Computed properties of ZnGe2HfO5 (P3m1)

ZnGe2HfO5 was derived from ZnGe2SnO5 (P3m1; itself made from Ge2Sb2Te5 by substitution) by replacing Sn by Hf.

How was it computed?
The geometry is from rVV10 (our DFT code, 420 eV cutoff) under symmetry constraints. Single-point runs followed with the hybrid HSE06 (our DFT code).

Computing times, on virtual CPUs of a shared Intel Xeon (Granite Rapids) server
Method | k-points | One run
rVV10 (our DFT code) | 8×8×2 | 47 s on 1 CPU
r2SCAN+rVV10 (our DFT code) | 8×8×2 | 46 s on 1 CPU
HSE06 (our DFT code) | 5×5×1 | 75 s on 2 CPUs
One run is the wall time to compute the 9-atom cell from scratch, at fixed geometry with those k-points, plus any analysis of its bands, orbitals and charges, which differs between methods.

A machine-learned potential finds that this structure, once disturbed, distorts and gains at least 24 meV per atom. The HSE06 k-mesh misses a band edge, which was reached by a step of 0.33 eV along the rVV10 bands. The geometry comes from the rVV10 functional, which tends to make lattice constants too large, by up to about 3%.

What does the calculation predict?
Band gap (eV): rVV10 gives 0.24, HSE06 gives 1.45
Formation energy (eV/atom): rVV10 gives −1.857
Volume per atom (Å³): rVV10 gives 15.22
Bulk modulus (GPa): rVV10 gives 51

The rVV10 gap is so narrow that the bands may be crossed or inverted. Local-orbital LDA in the program SIESTA disagrees on the volume per atom, giving 13.66 Å³.

What is known of its stability?
At 0 K, rVV10 finds no imaginary vibration at the zone centre, though rVV10 in the program VASP finds it unstable, with imaginary vibration at the zone centre (down to 48i cm⁻¹).

Where are the atoms?
data_ZnGe2HfO5
_symmetry_space_group_name_H-M 'P3m1'
_symmetry_Int_Tables_number 156
_cell_length_a 3.25
_cell_length_b 3.25
_cell_length_c 14.971
_cell_angle_alpha 90
_cell_angle_beta 90
_cell_angle_gamma 120
loop_
_atom_site_label
_atom_site_fract_x
_atom_site_fract_y
_atom_site_fract_z
O1 0 0 0.0302
O2 0.6667 0.3333 0.7807
O3 0.3333 0.6667 0.2838
O4 0.3333 0.6667 0.5986
O5 0.6667 0.3333 0.4148
Zn1 0 0 0.6092
Ge1 0.3333 0.6667 0.8403
Ge2 0.6667 0.3333 0.0903
Hf1 0 0 0.3521